Relaxed structures: CdBi2PbO6

In CdBi2PbO6, every Bi atom was replaced by As, Y, In or Sb. Each began in the structure of CdBi2PbO6, and the atoms and the lattice relaxed within its symmetry.

CdBi2PbO6 (R3), relaxed in BLYP (Quantum ESPRESSO):
{"group": "R3", "cell": {"a": 6.085, "c": 15.618}, "sites": [["Bi", "3a", 0, 0, 0.2908], ["Bi", "3a", 0, 0, 0.7911], ["Cd", "3a", 0, 0, 0.5099], ["O", "9b", 0.0737, 0.3616, 0.0572], ["O", "9b", 0.0744, 0.6897, 0.5596], ["Pb", "3a", 0, 0, 0]]}

CdBi2PbO6 (R3), relaxed in SCAN+rVV10 (VASP):
{"group": "R3", "cell": {"a": 5.955, "c": 14.66}, "sites": [["Bi", "3a", 0, 0, 0.2844], ["Bi", "3a", 0, 0, 0.7841], ["Cd", "3a", 0, 0, 0.5113], ["O", "9b", 0.0787, 0.6917, 0.5602], ["O", "9b", 0.0798, 0.3637, 0.0597], ["Pb", "3a", 0, 0, 0.0024]]}

CdBi2PbO6 (R3), relaxed in ωB97X (VASP):
{"group": "R3", "cell": {"a": 6.018, "c": 15.2}, "sites": [["Bi", "3a", 0, 0, 0.2062], ["Bi", "3a", 0, 0, 0.7062], ["Cd", "3a", 0, 0, 0.4879], ["O", "9b", 0.0264, 0.4315, 0.2781], ["O", "9b", 0.041, 0.7619, 0.1078], ["Pb", "3a", 0, 0, 0.0001]]}

CdBi2PbO6 (R3), relaxed in LDA (CP2K):
{"group": "R3", "cell": {"a": 5.897, "c": 14.622}, "sites": [["Bi", "3a", 0, 0, 0.2174], ["Bi", "3a", 0, 0, 0.7153], ["Cd", "3a", 0, 0, 0.4883], ["O", "9b", 0.0244, 0.4117, 0.2732], ["O", "9b", 0.0256, 0.7454, 0.106], ["Pb", "3a", 0, 0, 0.9994]]}

CdAs2PbO6 (R3), relaxed in PBEsol (our DFT code):
{"group": "R3", "cell": {"a": 5.865, "c": 16.536}, "sites": [["As", "3a", 0, 0, 0.1785], ["As", "3a", 0, 0, 0.6805], ["Cd", "3a", 0, 0, 0.4978], ["O", "9b", 0.0452, 0.4723, 0.2835], ["O", "9b", 0.0562, 0.5942, 0.7816], ["Pb", "3a", 0, 0, 0.0061]]}

CdAs2PbO6 (R3), relaxed in r2SCAN+rVV10 (our DFT code):
{"group": "R3", "cell": {"a": 5.879, "c": 16.361}, "sites": [["As", "3a", 0, 0, 0.3194], ["As", "3a", 0, 0, 0.8211], ["Cd", "3a", 0, 0, 0.5028], ["O", "9b", 0.1381, 0.7479, 0.5519], ["O", "9b", 0.1506, 0.378, 0.0496], ["Pb", "3a", 0, 0, 0.9943]]}

CdAs2PbO6 (R3), relaxed in SCAN+rVV10 (VASP):
{"group": "R3", "cell": {"a": 5.874, "c": 16.3}, "sites": [["As", "3a", 0, 0, 0.3185], ["As", "3a", 0, 0, 0.8201], ["Cd", "3a", 0, 0, 0.5036], ["O", "9b", 0.1298, 0.7381, 0.5518], ["O", "9b", 0.1431, 0.3787, 0.0498], ["Pb", "3a", 0, 0, 0.9949]]}

CdAs2PbO6 (R3), relaxed in LDA (CP2K):
{"group": "R3", "cell": {"a": 5.738, "c": 15.721}, "sites": [["As", "3a", 0, 0, 0.1845], ["As", "3a", 0, 0, 0.6853], ["Cd", "3a", 0, 0, 0.492], ["O", "9b", 0.0377, 0.7681, 0.1148], ["O", "9b", 0.0437, 0.4506, 0.2827], ["Pb", "3a", 0, 0, 0.0037]]}

CdY2PbO6 (R3), relaxed in PBEsol (our DFT code):
{"group": "R3", "cell": {"a": 5.714, "c": 15.074}, "sites": [["Cd", "3a", 0, 0, 0.491], ["O", "9b", 0.0109, 0.308, 0.608], ["O", "9b", 0.0504, 0.6742, 0.7718], ["Pb", "3a", 0, 0, 0.0016], ["Y", "3a", 0, 0, 0.2136], ["Y", "3a", 0, 0, 0.7122]]}

CdY2PbO6 (R3), relaxed in r2SCAN+rVV10 (our DFT code):
{"group": "R3", "cell": {"a": 5.724, "c": 15.022}, "sites": [["Cd", "3a", 0, 0, 0.5085], ["O", "9b", 0.0056, 0.7168, 0.8953], ["O", "9b", 0.0372, 0.3567, 0.0589], ["Pb", "3a", 0, 0, 0.9983], ["Y", "3a", 0, 0, 0.287], ["Y", "3a", 0, 0, 0.7856]]}

CdY2PbO6 (R3), relaxed in SCAN+rVV10 (VASP):
{"group": "R3", "cell": {"a": 5.729, "c": 15.047}, "sites": [["Cd", "3a", 0, 0, 0.491], ["O", "9b", 0.0124, 0.3094, 0.6081], ["O", "9b", 0.0508, 0.6738, 0.7716], ["Pb", "3a", 0, 0, 0.0013], ["Y", "3a", 0, 0, 0.2139], ["Y", "3a", 0, 0, 0.7129]]}

CdY2PbO6 (R3), relaxed in HSE06 (our DFT code):
{"group": "R3", "cell": {"a": 5.713, "c": 15.144}, "sites": [["Cd", "3a", 0, 0, 0.5097], ["O", "9b", 0.007, 0.7178, 0.8955], ["O", "9b", 0.0336, 0.3528, 0.0577], ["Pb", "3a", 0, 0, 0.9972], ["Y", "3a", 0, 0, 0.2887], ["Y", "3a", 0, 0, 0.7866]]}

CdY2PbO6 (R3), relaxed in LDA (CP2K):
{"group": "R3", "cell": {"a": 5.656, "c": 14.838}, "sites": [["Cd", "3a", 0, 0, 0.5105], ["O", "9b", 0.009, 0.7203, 0.895], ["O", "9b", 0.0367, 0.3547, 0.0584], ["Pb", "3a", 0, 0, 0.9985], ["Y", "3a", 0, 0, 0.2874], ["Y", "3a", 0, 0, 0.7852]]}

CdIn2PbO6 (R3), relaxed in PBEsol (our DFT code):
{"group": "R3", "cell": {"a": 5.598, "c": 14.7}, "sites": [["Cd", "3a", 0, 0, 0.4883], ["In", "3a", 0, 0, 0.2124], ["In", "3a", 0, 0, 0.7102], ["O", "9b", 0.0346, 0.3614, 0.2758], ["O", "9b", 0.0563, 0.6893, 0.7733], ["Pb", "3a", 0, 0, 0.9999]]}

CdIn2PbO6 (R3), relaxed in r2SCAN+rVV10 (our DFT code):
{"group": "R3", "cell": {"a": 5.586, "c": 14.631}, "sites": [["Cd", "3a", 0, 0, 0.5122], ["In", "3a", 0, 0, 0.2899], ["In", "3a", 0, 0, 0.7878], ["O", "9b", 0.0069, 0.3066, 0.3905], ["O", "9b", 0.0243, 0.7244, 0.8934], ["Pb", "3a", 0, 0, 0.0005]]}

CdIn2PbO6 (R3), relaxed in SCAN+rVV10 (VASP):
{"group": "R3", "cell": {"a": 5.596, "c": 14.645}, "sites": [["Cd", "3a", 0, 0, 0.5131], ["In", "3a", 0, 0, 0.2899], ["In", "3a", 0, 0, 0.7877], ["O", "9b", 0.0075, 0.3067, 0.3903], ["O", "9b", 0.0253, 0.7252, 0.8932], ["Pb", "3a", 0, 0, 0.0006]]}

CdIn2PbO6 (R3), relaxed in HSE06 (our DFT code):
{"group": "R3", "cell": {"a": 5.576, "c": 14.741}, "sites": [["Cd", "3a", 0, 0, 0.4881], ["In", "3a", 0, 0, 0.2119], ["In", "3a", 0, 0, 0.7093], ["O", "9b", 0.0293, 0.3578, 0.2767], ["O", "9b", 0.0581, 0.6909, 0.7726], ["Pb", "3a", 0, 0, 0.0009]]}

CdIn2PbO6 (R3), relaxed in LDA (CP2K):
{"group": "R3", "cell": {"a": 5.553, "c": 14.539}, "sites": [["Cd", "3a", 0, 0, 0.4871], ["In", "3a", 0, 0, 0.2139], ["In", "3a", 0, 0, 0.7106], ["O", "9b", 0.0001, 0.3038, 0.6091], ["O", "9b", 0.0584, 0.6887, 0.7729], ["Pb", "3a", 0, 0, 0.0005]]}

CdSb2PbO6 (R3), relaxed in PBEsol (our DFT code):
{"group": "R3", "cell": {"a": 5.979, "c": 15.232}, "sites": [["Cd", "3a", 0, 0, 0.4887], ["O", "9b", 0.0393, 0.4456, 0.2791], ["O", "9b", 0.0483, 0.771, 0.1115], ["Pb", "3a", 0, 0, 0.9999], ["Sb", "3a", 0, 0, 0.199], ["Sb", "3a", 0, 0, 0.6987]]}

CdSb2PbO6 (R3), relaxed in BLYP (Quantum ESPRESSO):
{"group": "R3", "cell": {"a": 6.187, "c": 16.588}, "sites": [["Cd", "3a", 0, 0, 0.4909], ["O", "9b", 0.0347, 0.4629, 0.2819], ["O", "9b", 0.0517, 0.5953, 0.7788], ["Pb", "3a", 0, 0, 0.0037], ["Sb", "3a", 0, 0, 0.1904], ["Sb", "3a", 0, 0, 0.6909]]}

CdSb2PbO6 (R3), relaxed in r2SCAN+rVV10 (our DFT code):
{"group": "R3", "cell": {"a": 6.02, "c": 15.143}, "sites": [["Cd", "3a", 0, 0, 0.4878], ["O", "9b", 0.0385, 0.4609, 0.2795], ["O", "9b", 0.0561, 0.6051, 0.7786], ["Pb", "3a", 0, 0, 0], ["Sb", "3a", 0, 0, 0.1985], ["Sb", "3a", 0, 0, 0.6974]]}

CdSb2PbO6 (R3), relaxed in SCAN+rVV10 (VASP):
{"group": "R3", "cell": {"a": 6.008, "c": 15.053}, "sites": [["Cd", "3a", 0, 0, 0.4865], ["O", "9b", 0.0402, 0.4541, 0.2794], ["O", "9b", 0.0525, 0.7772, 0.112], ["Pb", "3a", 0, 0, 0.9988], ["Sb", "3a", 0, 0, 0.1997], ["Sb", "3a", 0, 0, 0.699]]}

CdSb2PbO6 (R3), relaxed in HSE06 (our DFT code):
{"group": "R3", "cell": {"a": 6.049, "c": 16.018}, "sites": [["Cd", "3a", 0, 0, 0.5077], ["O", "9b", 0.1423, 0.7579, 0.5557], ["O", "9b", 0.1507, 0.3654, 0.0511], ["Pb", "3a", 0, 0, 0.9954], ["Sb", "3a", 0, 0, 0.3089], ["Sb", "3a", 0, 0, 0.8094]]}

CdSb2PbO6 (R3), relaxed in ωB97X (VASP):
{"group": "R3", "cell": {"a": 6.09, "c": 16.015}, "sites": [["Cd", "3a", 0, 0, 0.4907], ["O", "9b", 0.0308, 0.4941, 0.2828], ["O", "9b", 0.0517, 0.5636, 0.7773], ["Pb", "3a", 0, 0, 0.0042], ["Sb", "3a", 0, 0, 0.1913], ["Sb", "3a", 0, 0, 0.6913]]}

CdSb2PbO6 (R3), relaxed in LDA (CP2K):
{"group": "R3", "cell": {"a": 5.891, "c": 14.638}, "sites": [["Cd", "3a", 0, 0, 0.4843], ["O", "9b", 0.0322, 0.7588, 0.1105], ["O", "9b", 0.0351, 0.4326, 0.2772], ["Pb", "3a", 0, 0, 0.9984], ["Sb", "3a", 0, 0, 0.207], ["Sb", "3a", 0, 0, 0.7051]]}

CdY2PbO6 (R3), held on the lattice of CdBi2PbO6, relaxed in r2SCAN (our DFT code):
{"group": "R3", "cell": {"a": 5.971, "c": 14.84}, "sites": [["Cd", "3a", 0, 0, 0.4874], ["O", "9b", 0.0125, 0.3121, 0.6092], ["O", "9b", 0.0529, 0.6748, 0.7717], ["Pb", "3a", 0, 0, 0.0006], ["Y", "3a", 0, 0, 0.2149], ["Y", "3a", 0, 0, 0.7125]]}

CdY2PbO6 (R3), held on the lattice of CdBi2PbO6, relaxed in PBEsol (our DFT code):
{"group": "R3", "cell": {"a": 5.938, "c": 14.836}, "sites": [["Cd", "3a", 0, 0, 0.4874], ["O", "9b", 0.0101, 0.3097, 0.6091], ["O", "9b", 0.0529, 0.6762, 0.7721], ["Pb", "3a", 0, 0, 0.0004], ["Y", "3a", 0, 0, 0.2145], ["Y", "3a", 0, 0, 0.7121]]}

CdY2PbO6 (R3), held on the lattice of CdBi2PbO6, relaxed in r2SCAN+rVV10 (our DFT code):
{"group": "R3", "cell": {"a": 5.953, "c": 14.614}, "sites": [["Cd", "3a", 0, 0, 0.4876], ["O", "9b", 0.0135, 0.3111, 0.6085], ["O", "9b", 0.0524, 0.6736, 0.7717], ["Pb", "3a", 0, 0, 0.9998], ["Y", "3a", 0, 0, 0.2163], ["Y", "3a", 0, 0, 0.714]]}

CdY2PbO6 (R3), held on the lattice of CdBi2PbO6, relaxed in SCAN+rVV10 (VASP):
{"group": "R3", "cell": {"a": 5.955, "c": 14.661}, "sites": [["Cd", "3a", 0, 0, 0.4879], ["O", "9b", 0.0122, 0.3105, 0.6086], ["O", "9b", 0.0527, 0.6748, 0.7718], ["Pb", "3a", 0, 0, 0.9995], ["Y", "3a", 0, 0, 0.2158], ["Y", "3a", 0, 0, 0.7137]]}

CdY2PbO6 (R3), held on the lattice of CdBi2PbO6, relaxed in HSE06 (our DFT code):
{"group": "R3", "cell": {"a": 5.964, "c": 15.056}, "sites": [["Cd", "3a", 0, 0, 0.4824], ["O", "9b", 0.0127, 0.3179, 0.6117], ["O", "9b", 0.054, 0.6759, 0.7717], ["Pb", "3a", 0, 0, 0.0021], ["Y", "3a", 0, 0, 0.2137], ["Y", "3a", 0, 0, 0.7097]]}

CdY2PbO6 (R3), held on the lattice of CdBi2PbO6, relaxed in LDA (CP2K):
{"group": "R3", "cell": {"a": 5.897, "c": 14.624}, "sites": [["Cd", "3a", 0, 0, 0.4854], ["O", "9b", 0.0134, 0.3136, 0.6095], ["O", "9b", 0.0556, 0.6776, 0.772], ["Pb", "3a", 0, 0, 0.0004], ["Y", "3a", 0, 0, 0.2154], ["Y", "3a", 0, 0, 0.7123]]}
